Relaxed structures: TaMoCo4

In TaMoCo4, one Co atom in 16 was replaced by Ru or Au. All runs used one cell of 24 atoms, in which the atoms and the lattice relaxed.

Ru substituting for Co in TaMoCo4 (F-43m), 1 in 16, relaxed in PBEsol (VASP):
{"group": "R3m", "cell": {"a": 9.331, "c": 11.52}, "sites": [["Co", "9b", 0.0838, 0.1675, 0.548], ["Co", "9b", 0.1682, 0.0841, 0.2069], ["Co", "9b", 0.1699, 0.3398, 0.7073], ["Co", "18c", 0.0002, 0.2502, 0.8721], ["Mo", "3a", 0, 0, 0.7554], ["Mo", "9b", 0.003, 0.5015, 0.7506], ["Ru", "3a", 0, 0, 0.3769], ["Ta", "3a", 0, 0, 0.0004], ["Ta", "9b", 0.1698, 0.3397, 0.3322]]}

Au substituting for Co in TaMoCo4 (F-43m), 1 in 16, relaxed in PBEsol (VASP):
{"group": "R3m", "cell": {"a": 9.376, "c": 11.558}, "sites": [["Au", "3a", 0, 0, 0.3824], ["Co", "9b", 0.0833, 0.1667, 0.5583], ["Co", "9b", 0.1675, 0.0838, 0.2045], ["Co", "9b", 0.1736, 0.3472, 0.7061], ["Co", "18c", 0.0811, 0.4144, 0.5358], ["Mo", "3a", 0, 0, 0.7537], ["Mo", "9b", 0.0153, 0.5077, 0.7504], ["Ta", "3a", 0, 0, 0.9938], ["Ta", "9b", 0.1694, 0.3388, 0.3326]]}
